Relaxed structures: FeGe2

In FeGe2, every Fe atom was replaced by Mn or Co. Each began in the structure of FeGe2, and the atoms and the lattice relaxed within its symmetry.

FeGe2 (I4/mcm), spin-polarized, relaxed in PBEsol (VASP):
{"group": "I4/mcm", "cell": {"a": 5.808, "c": 4.881}, "sites": [["Fe", "4a", 0, 0, 0.25], ["Ge", "8h", 0.1567, 0.3433, 0.5]]}

FeGe2 (I4/mcm), spin-polarized, relaxed in rVV10 (our DFT code):
{"group": "I4/mcm", "cell": {"a": 5.976, "c": 4.992}, "sites": [["Fe", "4a", 0, 0, 0.25], ["Ge", "8h", 0.1561, 0.3439, 0.5]]}

MnGe2 (I4/mcm), spin-polarized, relaxed in PBEsol (VASP):
{"group": "I4/mcm", "cell": {"a": 5.855, "c": 4.935}, "sites": [["Ge", "8h", 0.1569, 0.3431, 0.5], ["Mn", "4a", 0, 0, 0.25]]}

MnGe2 (I4/mcm), spin-polarized, relaxed in rVV10 (our DFT code):
{"group": "I4/mcm", "cell": {"a": 6.006, "c": 5.064}, "sites": [["Ge", "8h", 0.1573, 0.3427, 0.5], ["Mn", "4a", 0, 0, 0.25]]}

CoGe2 (I4/mcm), relaxed in PBEsol (VASP):
{"group": "I4/mcm", "cell": {"a": 5.693, "c": 5.013}, "sites": [["Co", "4a", 0, 0, 0.25], ["Ge", "8h", 0.1595, 0.3405, 0.5]]}

CoGe2 (I4/mcm), relaxed in rVV10 (our DFT code):
{"group": "I4/mcm", "cell": {"a": 5.832, "c": 5.15}, "sites": [["Co", "4a", 0, 0, 0.25], ["Ge", "8h", 0.1593, 0.3407, 0.5]]}
